Relaxed structures: VRu

In VRu, one Ru atom in 16 was replaced by Mo or Bi. All runs used one cell of 32 atoms, in which the atoms and the lattice relaxed.

VRu (Pm-3m), relaxed in SOGGA (VASP):
{"group": "Pm-3m", "cell": {"a": 2.964}, "sites": [["Ru", "1b", 0.5, 0.5, 0.5], ["V", "1a", 0, 0, 0]]}

Mo substituting for Ru in VRu (Pm-3m), 1 in 16, relaxed in r2SCAN (our DFT code):
{"group": "Fm-3m", "cell": {"a": 11.961}, "sites": [["Mo", "4a", 0, 0, 0], ["Ru", "4b", 0, 0, 0.5], ["Ru", "8c", 0.25, 0.25, 0.25], ["Ru", "24d", 0, 0.25, 0.25], ["Ru", "24e", 0, 0, 0.2581], ["V", "32f", 0.1212, 0.1212, 0.1212], ["V", "32f", 0.1268, 0.1268, 0.3732]]}

Mo substituting for Ru in VRu (Pm-3m), 1 in 16, relaxed in PBEsol (our DFT code):
{"group": "Fm-3m", "cell": {"a": 11.896}, "sites": [["Mo", "4a", 0, 0, 0], ["Ru", "4b", 0, 0, 0.5], ["Ru", "8c", 0.25, 0.25, 0.25], ["Ru", "24d", 0, 0.25, 0.25], ["Ru", "24e", 0, 0, 0.2575], ["V", "32f", 0.1214, 0.1214, 0.1214], ["V", "32f", 0.1267, 0.1267, 0.3733]]}

Mo substituting for Ru in VRu (Pm-3m), 1 in 16, relaxed in SOGGA (VASP):
{"group": "Fm-3m", "cell": {"a": 11.87}, "sites": [["Mo", "4a", 0, 0, 0], ["Ru", "4b", 0, 0, 0.5], ["Ru", "8c", 0.25, 0.25, 0.25], ["Ru", "24d", 0, 0.25, 0.25], ["Ru", "24e", 0, 0, 0.2567], ["V", "32f", 0.1218, 0.1218, 0.1218], ["V", "32f", 0.1265, 0.1265, 0.3735]]}

Mo substituting for Ru in VRu (Pm-3m), 1 in 16, relaxed in r2SCAN+rVV10 (our DFT code):
{"group": "Fm-3m", "cell": {"a": 11.93}, "sites": [["Mo", "4a", 0, 0, 0], ["Ru", "4b", 0, 0, 0.5], ["Ru", "8c", 0.25, 0.25, 0.25], ["Ru", "24d", 0, 0.25, 0.25], ["Ru", "24e", 0, 0, 0.2578], ["V", "32f", 0.1214, 0.1214, 0.1214], ["V", "32f", 0.1268, 0.1268, 0.3732]]}

Mo substituting for Ru in VRu (Pm-3m), 1 in 16, relaxed in HSE06 (our DFT code):
{"group": "Fm-3m", "cell": {"a": 11.901}, "sites": [["Mo", "4a", 0, 0, 0], ["Ru", "4b", 0, 0, 0.5], ["Ru", "8c", 0.25, 0.25, 0.25], ["Ru", "24d", 0, 0.25, 0.25], ["Ru", "24e", 0, 0, 0.2637], ["V", "32f", 0.1177, 0.1177, 0.1177], ["V", "32f", 0.1276, 0.1276, 0.3724]]}

Mo substituting for Ru in VRu (Pm-3m), 1 in 16, relaxed in HSE03 (our DFT code):
{"group": "Fm-3m", "cell": {"a": 11.908}, "sites": [["Mo", "4a", 0, 0, 0], ["Ru", "4b", 0, 0, 0.5], ["Ru", "8c", 0.25, 0.25, 0.25], ["Ru", "24d", 0, 0.25, 0.25], ["Ru", "24e", 0, 0, 0.2626], ["V", "32f", 0.1185, 0.1185, 0.1185], ["V", "32f", 0.1275, 0.1275, 0.3725]]}

Bi substituting for Ru in VRu (Pm-3m), 1 in 16, relaxed in r2SCAN (our DFT code):
{"group": "Fm-3m", "cell": {"a": 12.045}, "sites": [["Bi", "4a", 0, 0, 0], ["Ru", "4b", 0, 0, 0.5], ["Ru", "8c", 0.25, 0.25, 0.25], ["Ru", "24d", 0, 0.25, 0.25], ["Ru", "24e", 0, 0, 0.2611], ["V", "32f", 0.1262, 0.1262, 0.3738], ["V", "32f", 0.1289, 0.1289, 0.1289]]}

Bi substituting for Ru in VRu (Pm-3m), 1 in 16, relaxed in PBEsol (our DFT code):
{"group": "Fm-3m", "cell": {"a": 11.98}, "sites": [["Bi", "4a", 0, 0, 0], ["Ru", "4b", 0, 0, 0.5], ["Ru", "8c", 0.25, 0.25, 0.25], ["Ru", "24d", 0, 0.25, 0.25], ["Ru", "24e", 0, 0, 0.2607], ["V", "32f", 0.1263, 0.1263, 0.3737], ["V", "32f", 0.1289, 0.1289, 0.1289]]}

Bi substituting for Ru in VRu (Pm-3m), 1 in 16, relaxed in SOGGA (VASP):
{"group": "Fm-3m", "cell": {"a": 11.951}, "sites": [["Bi", "4a", 0, 0, 0], ["Ru", "4b", 0, 0, 0.5], ["Ru", "8c", 0.25, 0.25, 0.25], ["Ru", "24d", 0, 0.25, 0.25], ["Ru", "24e", 0, 0, 0.2602], ["V", "32f", 0.1263, 0.1263, 0.3737], ["V", "32f", 0.1288, 0.1288, 0.1288]]}

Bi substituting for Ru in VRu (Pm-3m), 1 in 16, relaxed in r2SCAN+rVV10 (our DFT code):
{"group": "Fm-3m", "cell": {"a": 12.013}, "sites": [["Bi", "4a", 0, 0, 0], ["Ru", "4b", 0, 0, 0.5], ["Ru", "8c", 0.25, 0.25, 0.25], ["Ru", "24d", 0, 0.25, 0.25], ["Ru", "24e", 0, 0, 0.2609], ["V", "32f", 0.1263, 0.1263, 0.3737], ["V", "32f", 0.1287, 0.1287, 0.1287]]}

Bi substituting for Ru in VRu (Pm-3m), 1 in 16, relaxed in HSE06 (our DFT code):
{"group": "Fm-3m", "cell": {"a": 11.981}, "sites": [["Bi", "4a", 0, 0, 0], ["Ru", "4b", 0, 0, 0.5], ["Ru", "8c", 0.25, 0.25, 0.25], ["Ru", "24d", 0, 0.25, 0.25], ["Ru", "24e", 0, 0, 0.2668], ["V", "32f", 0.1259, 0.1259, 0.1259], ["V", "32f", 0.1272, 0.1272, 0.3728]]}

Bi substituting for Ru in VRu (Pm-3m), 1 in 16, relaxed in HSE03 (our DFT code):
{"group": "Fm-3m", "cell": {"a": 11.989}, "sites": [["Bi", "4a", 0, 0, 0], ["Ru", "4b", 0, 0, 0.5], ["Ru", "8c", 0.25, 0.25, 0.25], ["Ru", "24d", 0, 0.25, 0.25], ["Ru", "24e", 0, 0, 0.2657], ["V", "32f", 0.1266, 0.1266, 0.1266], ["V", "32f", 0.1271, 0.1271, 0.3729]]}
